Relaxed structures: SnGe2N4

One point defect at a time was put into SnGe2N4: N vacancy; Sn-on-Ge antisite. The perfect cell has 28 atoms. Its lattice was held, and the atoms relaxed.

SnGe2N4 (I-42d), relaxed in HSE06:
{"group": "I-42d", "cell": {"a": 6.997, "c": 7.069}, "sites": [["Ge", "8d", 0.1063, 0.25, 0.125], ["N", "16e", 0.0354, 0.7419, 0.9044], ["Sn", "4b", 0, 0, 0.5]]}

SnGe2N4 (I-42d), relaxed in r2SCAN+rVV10:
{"group": "I-42d", "cell": {"a": 7.009, "c": 7.011}, "sites": [["Ge", "8d", 0.1057, 0.25, 0.125], ["N", "16e", 0.0334, 0.7456, 0.9009], ["Sn", "4b", 0, 0, 0.5]]}

A neutral N vacancy in SnGe2N4 (I-42d), 28-atom cell, spin-polarized, relaxed in HSE06:
27
Lattice="0 6.9973 0 6.9973 0 0 0 0 -7.0692" pbc="T T T"
N 1.791 6.761 -6.482
N 5.17 0.239 -6.416
Ge 0.735 5.274 -6.176
Ge 6.215 1.728 -6.1
N 1.82 3.773 -5.955
N 5.157 3.24 -5.944
Sn 3.478 6.975 -5.363
N 0.262 1.627 -4.576
N 6.791 5.358 -4.582
Ge 1.73 2.724 -4.429
Ge 5.29 4.282 -4.423
N 3.766 5.287 -4.281
N 3.173 1.577 -4.152
Sn 0.26 6.982 -3.311
N 5.294 3.253 -2.879
N 1.693 3.675 -2.842
Ge 2.741 5.2 -2.758
Ge 4.275 1.718 -2.67
N 5.376 0.25 -2.455
Sn 6.963 3.516 -1.765
N 3.717 5.189 -1.156
N 3.231 1.775 -1.123
Ge 1.622 0.833 -0.925
Ge 5.22 6.271 -0.916
N 6.762 5.239 -0.71
N 0.22 1.943 -0.541
Sn 3.481 3.495 -0.025

A neutral N vacancy in SnGe2N4 (I-42d), 28-atom cell, spin-polarized, relaxed in PBEsol:
27
Lattice="0 7.0179 0 7.0179 0 0 0 0 -7.039" pbc="T T T"
N 5.223 0.213 -6.364
N 1.761 6.806 -6.421
Ge 0.728 5.288 -6.154
Ge 6.237 1.732 -6.065
N 1.803 3.771 -5.958
N 5.191 3.265 -5.941
Sn 3.49 6.997 -5.354
N 0.244 1.66 -4.519
N 6.819 5.342 -4.545
Ge 1.737 2.739 -4.41
Ge 5.293 4.296 -4.402
N 3.744 5.282 -4.287
N 3.189 1.592 -4.145
Sn 0.292 6.985 -3.298
N 5.274 3.288 -2.838
N 1.734 3.665 -2.794
Ge 4.297 1.72 -2.661
Ge 2.722 5.244 -2.748
N 5.394 0.236 -2.481
Sn 6.983 3.522 -1.765
N 3.276 1.742 -1.087
N 3.702 5.246 -1.137
Ge 1.637 0.829 -0.925
Ge 5.238 6.297 -0.924
N 6.801 5.28 -0.743
N 0.216 1.93 -0.551
Sn 3.491 3.512 -0.042

A neutral N vacancy in SnGe2N4 (I-42d), 28-atom cell, spin-polarized, relaxed in r2SCAN:
27
Lattice="0 7.0174 0 7.0174 0 0 0 0 -7.056" pbc="T T T"
N 1.782 6.786 -6.457
N 5.199 0.235 -6.401
Ge 0.733 5.288 -6.166
Ge 6.233 1.734 -6.084
N 5.176 3.249 -5.938
N 1.819 3.785 -5.95
Sn 3.492 6.995 -5.359
N 0.258 1.642 -4.556
N 6.804 5.363 -4.573
Ge 1.736 2.733 -4.422
Ge 5.299 4.293 -4.414
N 3.771 5.294 -4.28
N 3.182 1.584 -4.146
Sn 0.274 6.993 -3.305
N 5.297 3.265 -2.867
N 1.714 3.679 -2.827
Ge 2.738 5.227 -2.757
Ge 4.289 1.72 -2.665
N 5.393 0.249 -2.462
Sn 6.983 3.524 -1.766
N 3.723 5.219 -1.153
N 3.249 1.765 -1.111
Ge 1.628 0.834 -0.92
Ge 5.237 6.29 -0.92
N 6.783 5.261 -0.719
N 0.227 1.948 -0.535
Sn 3.49 3.508 -0.032

A neutral N vacancy in SnGe2N4 (I-42d), 28-atom cell, spin-polarized, relaxed in r2SCAN+rVV10:
27
Lattice="0 7.0092 0 7.0092 0 0 0 0 -7.0113" pbc="T T T"
N 1.765 6.786 -6.404
N 5.21 0.225 -6.348
Ge 0.731 5.28 -6.128
Ge 6.228 1.732 -6.042
N 5.178 3.252 -5.911
N 1.809 3.774 -5.925
Sn 3.488 6.988 -5.333
N 0.251 1.653 -4.509
N 6.804 5.343 -4.53
Ge 1.737 2.733 -4.393
Ge 5.289 4.29 -4.386
N 3.757 5.281 -4.266
N 3.183 1.588 -4.129
Sn 0.282 6.982 -3.28
N 5.274 3.272 -2.834
N 1.727 3.669 -2.794
Ge 4.287 1.715 -2.65
Ge 2.73 5.23 -2.741
N 5.384 0.242 -2.462
Sn 6.976 3.519 -1.759
N 3.254 1.745 -1.091
N 3.708 5.231 -1.134
Ge 1.626 0.83 -0.919
Ge 5.232 6.284 -0.917
N 6.782 5.262 -0.728
N 0.221 1.938 -0.541
Sn 3.486 3.504 -0.04

A neutral Sn-on-Ge antisite in SnGe2N4 (I-42d), 28-atom cell, relaxed in HSE06:
28
Lattice="0 6.9973 0 6.9973 0 0 0 0 -7.0692" pbc="T T T"
N 5.203 0.19 -6.375
N 1.811 6.791 -6.381
Ge 6.262 1.694 -6.225
N 5.227 3.204 -6.171
Ge 0.801 5.277 -6.185
N 1.817 3.733 -6.015
Sn 3.49 0.056 -5.301
N 0.206 1.766 -4.62
N 6.883 5.36 -4.613
Ge 1.749 2.796 -4.418
Sn 5.248 4.189 -4.418
N 3.292 1.766 -4.217
N 3.613 5.36 -4.223
Sn 0.008 0.056 -3.536
N 1.682 3.733 -2.821
N 5.269 3.204 -2.666
Ge 2.698 5.277 -2.651
Ge 4.234 1.694 -2.611
N 5.293 0.19 -2.461
N 1.687 6.791 -2.455
Sn 0.011 3.48 -1.681
N 3.247 1.747 -1.075
N 3.704 5.221 -1.094
Ge 1.749 0.721 -0.884
Ge 5.248 6.221 -0.884
N 0.252 1.747 -0.692
N 6.792 5.221 -0.674
Sn 3.488 3.48 -0.086

A neutral Sn-on-Ge antisite in SnGe2N4 (I-42d), 28-atom cell, relaxed in PBEsol:
28
Lattice="0 7.0179 0 7.0179 0 0 0 0 -7.039" pbc="T T T"
N 5.256 0.162 -6.308
N 1.772 6.845 -6.308
Ge 6.288 1.697 -6.201
N 5.293 3.25 -6.203
Ge 0.798 5.291 -6.156
N 1.782 3.712 -6.034
Sn 3.503 0.054 -5.274
N 0.172 1.816 -4.562
N 6.937 5.327 -4.55
Ge 1.754 2.816 -4.399
Sn 5.263 4.177 -4.399
N 3.337 1.816 -4.236
N 3.59 5.327 -4.249
Sn 0.006 0.054 -3.525
N 1.727 3.712 -2.765
Ge 4.239 1.697 -2.597
N 5.234 3.25 -2.596
Ge 2.711 5.291 -2.642
N 5.271 0.162 -2.491
N 1.736 6.845 -2.491
Sn 0.007 3.492 -1.661
N 3.287 1.707 -1.026
N 3.681 5.286 -1.047
Ge 1.754 0.711 -0.88
Ge 5.263 6.249 -0.88
N 0.222 1.707 -0.734
N 6.846 5.286 -0.713
Sn 3.502 3.492 -0.099

A neutral Sn-on-Ge antisite in SnGe2N4 (I-42d), 28-atom cell, relaxed in r2SCAN:
28
Lattice="0 7.0174 0 7.0174 0 0 0 0 -7.056" pbc="T T T"
N 5.231 0.184 -6.353
N 1.802 6.818 -6.357
Ge 6.282 1.697 -6.216
N 5.26 3.221 -6.182
Ge 0.802 5.292 -6.173
N 1.808 3.736 -6.017
Sn 3.501 0.056 -5.29
N 0.197 1.788 -4.6
N 6.912 5.361 -4.593
Ge 1.754 2.807 -4.41
Sn 5.263 4.192 -4.41
N 3.311 1.788 -4.22
N 3.614 5.361 -4.227
Sn 0.007 0.056 -3.53
N 1.701 3.736 -2.803
Ge 4.244 1.697 -2.604
N 5.266 3.221 -2.638
Ge 2.706 5.292 -2.647
N 5.295 0.184 -2.467
N 1.706 6.818 -2.463
Sn 0.01 3.491 -1.672
N 3.262 1.736 -1.06
N 3.707 5.253 -1.079
Ge 1.754 0.72 -0.882
Ge 5.263 6.24 -0.882
N 0.246 1.736 -0.704
N 6.819 5.253 -0.685
Sn 3.498 3.491 -0.092

A neutral Sn-on-Ge antisite in SnGe2N4 (I-42d), 28-atom cell, relaxed in r2SCAN+rVV10:
28
Lattice="0 7.0092 0 7.0092 0 0 0 0 -7.0113" pbc="T T T"
N 5.24 0.174 -6.295
N 1.783 6.822 -6.297
Ge 6.277 1.695 -6.178
N 5.273 3.23 -6.166
Ge 0.8 5.285 -6.133
N 1.791 3.72 -5.998
Sn 3.498 0.055 -5.255
N 0.185 1.802 -4.556
N 6.915 5.336 -4.545
Ge 1.752 2.807 -4.382
Sn 5.257 4.18 -4.382
N 3.319 1.802 -4.208
N 3.599 5.336 -4.219
Sn 0.007 0.055 -3.509
N 1.714 3.72 -2.766
Ge 4.237 1.695 -2.586
N 5.241 3.23 -2.599
Ge 2.705 5.285 -2.631
N 5.274 0.174 -2.469
N 1.721 6.822 -2.467
Sn 0.009 3.488 -1.656
N 3.69 5.266 -1.055
N 3.27 1.717 -1.034
Ge 1.752 0.715 -0.876
Ge 5.257 6.237 -0.876
N 0.235 1.717 -0.719
N 6.823 5.266 -0.698
Sn 3.496 3.488 -0.097
